Relaxed structures: PdTe2

Hydrostatic pressure was applied to PdTe2. The atoms and the lattice relaxed at each pressure.

PdTe2 (P-3m1), relaxed in PBEsol (CP2K):
{"group": "P-3m1", "cell": {"a": 4.069, "c": 5.134}, "sites": [["Pd", "1a", 0, 0, 0], ["Te", "2d", "1/3", "2/3", 0.2682]]}

PdTe2 (P-3m1), at 1.5 GPa, relaxed in r2SCAN (VASP):
{"group": "P-3m1", "cell": {"a": 4.048, "c": 5.152}, "sites": [["Pd", "1a", 0, 0, 0], ["Te", "2d", "1/3", "2/3", 0.2667]]}

PdTe2 (P-3m1), at 3 GPa, relaxed in r2SCAN (VASP):
{"group": "P-3m1", "cell": {"a": 4.029, "c": 5.088}, "sites": [["Pd", "1a", 0, 0, 0], ["Te", "2d", "1/3", "2/3", 0.2702]]}

PdTe2 (P-3m1), at 6 GPa, relaxed in r2SCAN (VASP):
{"group": "P-3m1", "cell": {"a": 3.998, "c": 4.985}, "sites": [["Pd", "1a", 0, 0, 0], ["Te", "2d", "1/3", "2/3", 0.2754]]}

PdTe2 (P-3m1), at 6 GPa, relaxed in revTPSS (VASP):
{"group": "P-3m1", "cell": {"a": 3.977, "c": 4.918}, "sites": [["Pd", "1a", 0, 0, 0], ["Te", "2d", "1/3", "2/3", 0.2753]]}

PdTe2 (P-3m1), at 6 GPa, relaxed in PBEsol (CP2K):
{"group": "P-3m1", "cell": {"a": 4.0, "c": 4.948}, "sites": [["Pd", "1a", 0, 0, 0], ["Te", "2d", "1/3", "2/3", 0.2773]]}
